Relaxed structures from a DFT study of O on N's site in BN (F-43m)

They can include metastable forms and reference structures, such as a clean host or a free molecule. Learned potentials proposed many of the starting structures, and made any amorphous part.

A periodic cell (B64N63O, charge +1), relaxed in DD-RSH-CAM:
128
Lattice="-7.2194 0 7.2194 0 7.2194 7.2194 -7.2194 7.2194 0" pbc="T T T"
B -1.81 3.615 1.812
B -3.602 5.407 1.811
B -5.368 7.171 1.85
B -0.046 1.85 1.851
N -2.707 2.706 2.706
N -4.51 4.51 2.707
N -6.314 6.32 2.701
N -8.117 8.122 2.701
B -1.811 1.809 3.616
B -3.608 3.609 3.611
B -0.006 3.615 3.616
B -9.024 5.413 3.61
B -5.407 5.406 3.617
B -1.805 5.412 3.611
B -7.217 7.22 3.618
B -3.603 7.211 3.616
B -5.415 9.02 3.618
N -4.511 2.706 4.51
N -6.316 4.51 4.511
N -2.706 4.511 4.511
N -8.12 6.316 4.509
N -4.51 6.315 4.511
N -9.926 8.12 4.511
N -6.316 8.12 4.511
N -8.122 9.926 4.511
B -3.603 1.81 5.408
B -9.023 3.608 5.415
B -5.407 3.614 5.409
B -1.804 3.609 5.415
B -10.828 5.413 5.414
B -7.217 5.415 5.417
B -3.608 5.413 5.415
B -0.005 5.407 5.409
B -9.022 7.219 5.416
B -5.413 7.218 5.418
B -1.809 7.212 5.409
B -7.219 9.023 5.418
B -3.61 9.021 5.416
B -5.415 10.826 5.416
N -6.315 2.7 6.321
N -8.12 4.509 6.317
N -4.511 4.511 6.315
N -9.927 6.316 6.317
N -6.316 6.316 6.316
N -2.706 6.315 6.315
N -11.736 8.122 6.32
N -8.121 8.121 6.316
N -4.511 8.12 6.316
N -9.925 9.925 6.315
N -6.317 9.925 6.316
N -8.122 11.73 6.315
B -5.368 1.849 7.172
B -7.217 3.617 7.221
B -3.602 3.614 7.213
B -9.021 5.415 7.221
B -5.413 5.417 7.219
B -1.81 5.407 7.214
B -10.82 7.219 7.221
B -7.218 7.219 7.22
B -3.612 7.218 7.219
B -0.041 7.175 7.177
B -9.02 9.023 7.219
B -5.414 9.022 7.22
B -1.813 9.021 7.221
B -7.219 10.825 7.219
B -3.61 10.826 7.221
B -5.415 12.624 7.221
N -8.116 2.701 8.122
N -9.925 4.511 8.121
N -6.316 4.512 8.12
N -11.736 6.32 8.122
N -8.12 6.316 8.121
N -4.511 6.316 8.12
O -13.537 8.116 8.12
N -9.925 8.12 8.12
N -6.316 8.121 8.12
N -2.707 8.12 8.12
N -11.737 9.919 8.118
N -8.12 9.925 8.12
N -4.511 9.925 8.121
N -9.926 11.729 8.12
N -6.316 11.729 8.12
N -8.116 13.54 8.119
B -5.416 3.617 9.022
B -7.219 5.417 9.025
B -3.61 5.415 9.023
B -9.02 7.217 9.025
B -5.415 7.219 9.023
B -1.813 7.22 9.023
B -10.82 9.021 9.022
B -7.218 9.022 9.023
B -3.612 9.023 9.025
B -9.022 10.826 9.023
B -5.413 10.824 9.025
B -7.217 12.624 9.023
N -8.122 4.511 9.926
N -9.925 6.315 9.926
N -6.317 6.316 9.925
N -11.736 8.118 9.919
N -8.121 8.12 9.925
N -4.512 8.12 9.925
N -13.537 9.92 9.92
N -9.928 9.924 9.924
N -6.316 9.925 9.925
N -11.732 11.728 9.924
N -8.12 11.731 9.924
N -9.924 13.536 9.924
B -5.415 5.415 10.827
B -7.219 7.218 10.826
B -3.61 7.219 10.827
B -9.022 9.021 10.828
B -5.413 9.023 10.825
B -10.829 10.827 10.829
B -7.217 10.826 10.828
N -8.121 6.315 11.73
N -9.926 8.12 11.73
N -6.316 8.12 11.729
N -11.732 9.924 11.728
N -8.12 9.924 11.731
N -13.536 11.73 11.73
N -9.926 11.73 11.73
N -11.732 13.536 11.731
B -5.415 7.22 12.625
B -7.217 9.021 12.625
N -8.115 8.119 13.541
N -9.924 9.925 13.536
N -11.731 11.731 13.536
N -13.536 13.54 13.54

A periodic cell (B64N63O, charge -1), relaxed in DD-RSH-CAM:
128
Lattice="-7.2194 0 7.2194 0 7.2194 7.2194 -7.2194 7.2194 0" pbc="T T T"
B -1.795 1.793 0.027
B -3.604 3.596 0.019
B -3.606 1.793 1.834
B -5.409 3.588 1.821
B -1.809 3.611 1.821
B -3.605 5.393 1.816
B -9.013 7.196 1.833
B -5.393 7.174 1.808
B -0.342 2.122 2.165
N -2.741 2.73 2.691
N -4.512 4.496 2.721
N -6.306 6.298 2.705
N -8.111 8.024 2.712
B -1.497 2.085 3.321
B -5.402 1.783 3.626
B -7.213 3.589 3.624
B -3.61 3.581 3.624
B -9.022 5.4 3.625
B -5.409 5.393 3.619
B -1.801 5.408 3.625
B -7.229 7.196 3.615
B -3.612 7.2 3.621
B -5.423 9.015 3.619
B -7.216 10.832 3.632
B -10.809 7.213 3.661
N -4.51 2.683 4.527
N -6.313 4.491 4.526
N -2.705 4.494 4.525
N -8.12 6.291 4.524
N -4.511 6.3 4.523
N -6.32 8.106 4.519
N -9.996 8.033 4.596
N -8.088 9.953 4.563
B -7.21 1.781 5.431
B -9.021 3.593 5.433
B -5.404 3.58 5.429
B -10.828 5.395 5.432
B -7.224 5.399 5.427
B -3.605 5.393 5.428
B -9.057 7.215 5.411
B -5.418 7.205 5.426
B -1.799 7.2 5.435
B -10.808 8.965 5.412
B -7.23 9.013 5.428
B -3.609 9.009 5.432
B -9.019 10.803 5.434
B -5.415 10.816 5.428
B -7.212 12.613 5.429
N -6.311 2.671 6.342
N -8.117 4.494 6.328
N -4.51 4.491 6.33
N -9.923 6.281 6.341
N -6.316 6.301 6.329
N -2.703 6.3 6.332
N -11.736 8.095 6.337
N -8.124 8.105 6.327
N -4.51 8.105 6.331
N -9.925 9.903 6.33
N -6.312 9.907 6.331
N -8.119 11.715 6.335
B -7.221 3.588 7.239
B -9.03 5.399 7.234
B -5.413 5.397 7.236
B -10.821 7.191 7.228
B -7.223 7.207 7.228
B -3.603 7.205 7.241
B -12.609 8.984 7.212
B -9.022 9.004 7.225
B -5.411 9.011 7.235
B -10.825 10.8 7.227
B -7.216 10.806 7.232
B -9.015 12.614 7.232
B -5.407 12.603 7.232
B -7.205 14.392 7.215
O -13.431 7.991 8.032
N -8.149 2.729 8.106
N -9.935 4.518 8.127
N -6.315 4.496 8.136
N -11.722 6.286 8.136
N -8.12 6.306 8.131
N -4.507 6.3 8.136
N -9.925 8.102 8.133
N -6.313 8.106 8.134
N -2.699 8.106 8.141
N -11.74 9.89 8.132
N -8.118 9.906 8.135
N -4.51 9.909 8.134
N -9.923 11.709 8.133
N -6.312 11.707 8.133
N -8.103 13.516 8.129
B -7.219 5.413 9.043
B -9.023 7.202 9.035
B -5.405 7.206 9.046
B -10.828 9.001 9.033
B -7.214 9.005 9.038
B -12.634 10.808 9.044
B -9.02 10.808 9.037
B -10.823 12.618 9.046
B -7.212 12.608 9.036
N -8.119 4.543 9.942
N -9.929 6.305 9.941
N -6.31 6.306 9.941
N -11.743 8.102 9.923
N -8.12 8.104 9.94
N -4.507 8.104 9.944
N -9.926 9.905 9.938
N -6.314 9.906 9.94
N -11.725 11.714 9.937
N -8.116 11.709 9.939
N -9.923 13.51 9.941
N -13.505 9.951 9.971
B -7.213 7.202 10.845
B -9.02 9.005 10.844
B -10.828 10.812 10.844
B -12.629 12.618 10.853
N -9.925 8.105 11.745
N -6.312 8.1 11.746
N -11.727 9.907 11.745
N -8.117 9.905 11.747
N -9.924 11.709 11.745
N -11.74 13.501 11.746
N -8.119 6.306 11.751
N -13.524 11.739 11.757
B -12.624 14.409 12.645
N -9.923 9.906 13.549
N -13.534 13.504 13.545
N -8.102 8.101 13.563
N -11.728 11.705 13.55

A periodic cell (B64N63O, net moment 1 μB), relaxed in DD-RSH-CAM:
128
Lattice="-7.2194 0 7.2194 0 7.2194 7.2194 -7.2194 7.2194 0" pbc="T T T"
B -3.609 3.608 0
B -1.802 3.607 1.809
B -3.61 5.415 1.809
N -2.705 2.704 2.704
N -4.513 4.511 2.704
N -6.312 6.333 2.694
N -8.103 8.124 2.694
B -1.801 1.806 3.608
B -7.219 3.608 3.61
B -3.609 3.608 3.61
B -9.02 5.415 3.609
B -5.411 5.415 3.608
B -10.828 7.217 3.61
B -7.214 7.222 3.609
B -3.604 7.219 3.615
B -5.406 9.029 3.622
B -7.217 10.832 3.615
N -4.513 2.704 4.512
N -6.316 4.511 4.511
N -2.708 4.508 4.509
N -8.117 6.318 4.51
N -4.513 6.316 4.509
N -9.925 8.121 4.511
N -6.313 8.123 4.512
N -8.12 9.923 4.509
B -3.611 1.806 5.418
B -9.021 3.607 5.418
B -5.41 3.606 5.418
B -10.829 5.415 5.418
B -7.216 5.414 5.417
B -3.615 5.412 5.414
B -0.008 5.404 5.406
B -9.022 7.22 5.417
B -5.412 7.219 5.417
B -1.813 7.208 5.406
B -7.217 9.024 5.417
B -3.606 9.022 5.416
B -9.024 10.821 5.414
B -5.414 10.83 5.416
N -6.312 2.694 6.332
N -8.117 4.509 6.319
N -4.513 4.509 6.316
N -9.926 6.319 6.319
N -6.315 6.316 6.316
N -2.723 6.31 6.311
N -11.741 8.124 6.332
N -8.12 8.121 6.317
N -4.511 8.121 6.316
N -9.927 9.923 6.316
N -6.315 9.925 6.315
N -8.125 11.713 6.311
B -0.231 6.987 6.991
B -7.214 3.607 7.224
B -9.021 5.414 7.222
B -5.412 5.415 7.221
B -1.813 5.403 7.21
B -10.829 7.222 7.224
B -7.217 7.219 7.221
B -3.612 7.214 7.217
B -9.021 9.024 7.221
B -5.413 9.023 7.219
B -1.798 9.017 7.217
B -12.596 9.059 7.229
B -10.824 10.832 7.221
B -7.222 10.824 7.217
N -8.103 2.694 8.124
N -9.925 4.511 8.121
N -6.313 4.512 8.123
N -11.742 6.332 8.124
N -8.12 6.316 8.121
N -4.511 6.315 8.122
N -9.924 8.123 8.123
N -6.315 8.121 8.121
N -2.704 8.117 8.118
N -11.716 9.94 8.127
N -8.121 9.925 8.122
N -4.511 9.925 8.12
N -9.933 11.722 8.12
N -6.318 11.732 8.118
N -8.148 13.507 8.124
O -13.421 8.233 8.233
B -7.217 5.415 9.026
B -9.021 7.219 9.027
B -5.413 7.217 9.026
B -10.816 9.03 9.032
B -7.219 9.023 9.026
B -3.608 9.02 9.023
B -12.626 10.839 9.032
B -9.022 10.829 9.024
B -5.416 10.828 9.023
B -10.826 12.633 9.025
B -7.222 12.637 9.02
B -9.018 14.434 9.02
B -12.597 7.227 9.059
B -14.428 9.057 9.059
N -8.12 4.509 9.923
N -9.927 6.316 9.923
N -6.315 6.315 9.925
N -11.716 8.125 9.94
N -8.121 8.121 9.925
N -4.511 8.12 9.925
N -13.53 9.94 9.94
N -9.92 9.929 9.93
N -6.316 9.925 9.925
N -11.726 11.735 9.93
N -8.118 11.732 9.926
N -9.923 13.537 9.926
B -9.024 5.412 10.824
B -7.221 7.215 10.826
B -9.022 9.022 10.832
B -5.415 9.021 10.83
B -10.824 10.831 10.834
B -12.633 12.633 10.832
N -8.125 6.311 11.714
N -9.933 8.119 11.722
N -6.318 8.118 11.732
N -11.726 9.929 11.736
N -8.118 9.925 11.733
N -13.536 11.723 11.723
N -9.922 11.733 11.733
N -11.73 13.537 11.733
B -7.221 9.017 12.64
B -12.637 14.435 12.64
N -8.147 8.123 13.508
N -9.923 9.925 13.538
N -11.73 11.733 13.538
N -13.532 13.509 13.509
B -12.638 12.638 14.436

A periodic cell (B64N63O, net moment 1 μB), relaxed in HSE06:
128
Lattice="-7.2194 0 7.2194 0 7.2194 7.2194 -7.2194 7.2194 0" pbc="T T T"
B -1.799 1.807 0.008
B -3.608 3.607 0.003
B -3.613 1.806 1.81
B -5.413 3.607 1.807
B -1.812 3.615 1.817
B -7.216 5.412 1.804
B -3.603 5.407 1.804
B -9.02 7.223 1.811
B -0.234 2.035 2.043
N -2.725 2.71 2.712
N -4.514 4.514 2.708
N -6.315 6.327 2.691
N -8.149 8.114 2.734
B -5.412 1.803 3.611
B -1.812 1.813 3.619
B -7.217 3.607 3.61
B -3.615 3.609 3.613
B -0.01 3.615 3.619
B -9.022 5.415 3.609
B -5.414 5.414 3.61
B -1.806 5.418 3.613
B -10.828 7.218 3.611
B -7.224 7.224 3.608
B -3.611 7.217 3.61
B -5.421 9.027 3.607
N -4.514 2.707 4.516
N -6.318 4.511 4.514
N -2.71 4.513 4.516
N -8.12 6.315 4.511
N -4.514 6.317 4.511
N -9.935 8.121 4.52
N -6.319 8.123 4.511
N -8.126 9.93 4.53
B -7.216 1.8 5.416
B -9.022 3.606 5.418
B -5.412 3.607 5.419
B -7.221 5.415 5.418
B -3.61 5.414 5.418
B -9.023 7.219 5.415
B -5.417 7.22 5.416
B -1.803 7.217 5.419
B -10.825 9.02 5.413
B -7.223 9.026 5.421
B -3.611 9.024 5.418
B -9.025 10.829 5.424
B -5.415 10.826 5.415
B -7.216 12.627 5.412
N -6.316 2.69 6.328
N -8.12 4.508 6.317
N -4.514 4.51 6.319
N -9.922 6.311 6.314
N -6.317 6.316 6.317
N -2.706 6.317 6.319
N -11.719 8.114 6.305
N -8.122 8.119 6.319
N -4.512 8.12 6.317
N -9.93 9.926 6.32
N -6.316 9.925 6.318
N -8.123 11.734 6.32
B -7.224 3.604 7.227
B -3.612 3.607 7.22
B -9.022 5.411 7.222
B -5.416 5.413 7.223
B -10.816 7.211 7.215
B -7.22 7.217 7.221
B -3.609 7.22 7.223
B -12.598 9.018 7.185
B -9.023 9.023 7.219
B -5.414 9.023 7.221
B -7.22 10.826 7.22
B -9.022 12.635 7.221
B -5.408 12.62 7.215
O -13.422 8.008 8.007
N -8.145 2.731 8.119
N -9.933 4.517 8.122
N -6.319 4.508 8.124
N -11.719 6.303 8.12
N -8.122 6.316 8.122
N -4.512 6.315 8.122
N -9.925 8.118 8.12
N -6.317 8.12 8.123
N -2.705 8.122 8.124
N -11.743 9.909 8.121
N -8.122 9.924 8.122
N -4.513 9.925 8.122
N -9.928 11.73 8.123
N -6.315 11.728 8.12
N -8.105 13.546 8.12
B -7.222 5.417 9.029
B -12.602 7.187 9.019
B -9.023 7.216 9.026
B -5.413 7.216 9.027
B -10.828 9.019 9.023
B -7.218 9.022 9.026
B -12.639 10.824 9.031
B -9.023 10.827 9.025
B -10.83 12.634 9.028
N -8.126 4.528 9.931
N -9.93 6.317 9.928
N -6.317 6.316 9.927
N -11.743 8.118 9.911
N -8.121 8.119 9.927
N -4.513 8.12 9.927
N -9.928 9.923 9.924
N -6.316 9.924 9.927
N -11.73 11.727 9.925
N -8.12 11.731 9.925
N -9.924 13.534 9.925
N -13.532 9.952 9.951
B -7.219 7.216 10.83
B -9.023 9.021 10.83
B -10.83 10.825 10.829
B -12.634 12.631 10.829
N -8.123 6.317 11.736
N -9.927 8.121 11.732
N -6.315 8.118 11.73
N -11.731 9.922 11.729
N -8.119 9.923 11.732
N -13.536 11.737 11.739
N -9.924 11.727 11.729
N -11.728 13.531 11.728
B -10.825 12.628 12.632
B -12.627 14.43 12.624
N -8.106 8.118 13.547
N -9.924 9.922 13.537
N -11.728 11.725 13.533
N -13.533 13.522 13.524
B -14.432 14.404 14.407

A periodic cell (B64N63O, net moment 1 μB), relaxed in DD-RSH-CAM:
128
Lattice="-7.2194 0 7.2194 0 7.2194 7.2194 -7.2194 7.2194 0" pbc="T T T"
B -1.799 1.807 0.008
B -3.608 3.606 0.003
B -3.614 1.806 1.811
B -5.413 3.607 1.807
B -1.812 3.616 1.817
B -7.216 5.412 1.804
B -3.603 5.407 1.804
B -9.02 7.223 1.811
B -0.237 2.037 2.046
N -2.725 2.71 2.712
N -4.514 4.514 2.708
N -6.315 6.328 2.69
N -8.149 8.115 2.734
B -5.412 1.803 3.611
B -1.813 1.814 3.62
B -7.217 3.607 3.611
B -3.615 3.61 3.614
B -0.01 3.616 3.619
B -9.022 5.415 3.61
B -5.414 5.415 3.61
B -1.806 5.419 3.614
B -10.828 7.219 3.611
B -7.223 7.224 3.608
B -3.612 7.217 3.61
B -5.421 9.027 3.607
N -4.515 2.707 4.516
N -6.318 4.511 4.513
N -2.71 4.513 4.516
N -8.12 6.315 4.51
N -4.514 6.317 4.51
N -9.935 8.122 4.52
N -6.32 8.123 4.511
N -8.127 9.93 4.53
B -7.216 1.8 5.416
B -9.022 3.606 5.418
B -5.412 3.606 5.42
B -7.22 5.415 5.418
B -3.61 5.414 5.418
B -9.023 7.219 5.415
B -5.416 7.22 5.416
B -1.803 7.217 5.419
B -10.825 9.02 5.413
B -7.223 9.026 5.421
B -3.611 9.024 5.418
B -9.025 10.829 5.424
B -5.415 10.826 5.415
B -7.216 12.627 5.412
N -6.316 2.689 6.329
N -8.12 4.508 6.317
N -4.514 4.51 6.319
N -9.922 6.311 6.313
N -6.317 6.316 6.317
N -2.706 6.317 6.319
N -11.718 8.114 6.304
N -8.122 8.119 6.318
N -4.513 8.12 6.317
N -9.931 9.926 6.32
N -6.316 9.925 6.318
N -8.123 11.734 6.32
B -7.224 3.604 7.227
B -3.613 3.606 7.22
B -9.022 5.411 7.222
B -5.416 5.413 7.223
B -10.816 7.211 7.215
B -7.22 7.217 7.221
B -3.609 7.22 7.223
B -12.599 9.016 7.186
B -9.023 9.023 7.219
B -5.414 9.023 7.221
B -7.219 10.826 7.22
B -9.022 12.635 7.221
B -5.407 12.62 7.214
O -13.418 8.005 8.003
N -8.145 2.731 8.12
N -9.933 4.517 8.122
N -6.319 4.508 8.123
N -11.718 6.302 8.12
N -8.122 6.316 8.122
N -4.512 6.316 8.122
N -9.925 8.118 8.12
N -6.317 8.12 8.123
N -2.705 8.122 8.124
N -11.743 9.909 8.122
N -8.122 9.924 8.122
N -4.513 9.925 8.122
N -9.928 11.73 8.123
N -6.315 11.728 8.12
N -8.104 13.546 8.12
B -7.222 5.417 9.03
B -12.603 7.187 9.017
B -9.024 7.216 9.026
B -5.413 7.217 9.027
B -10.828 9.019 9.023
B -7.218 9.022 9.026
B -12.639 10.824 9.031
B -9.023 10.827 9.025
B -10.83 12.634 9.028
N -8.126 4.529 9.931
N -9.93 6.317 9.928
N -6.317 6.316 9.927
N -11.743 8.118 9.91
N -8.121 8.119 9.927
N -4.513 8.12 9.927
N -9.928 9.923 9.924
N -6.316 9.924 9.927
N -11.73 11.727 9.925
N -8.12 11.731 9.925
N -9.924 13.534 9.925
N -13.534 9.952 9.952
B -7.219 7.216 10.83
B -9.023 9.021 10.83
B -10.83 10.825 10.829
B -12.634 12.631 10.829
N -8.123 6.318 11.736
N -9.927 8.121 11.732
N -6.315 8.118 11.73
N -11.731 9.922 11.729
N -8.119 9.923 11.732
N -13.537 11.737 11.739
N -9.924 11.727 11.729
N -11.728 13.531 11.727
B -10.825 12.628 12.632
B -12.627 14.43 12.624
N -8.105 8.118 13.548
N -9.924 9.922 13.537
N -11.728 11.725 13.533
N -13.533 13.522 13.524
B -14.429 14.405 14.407
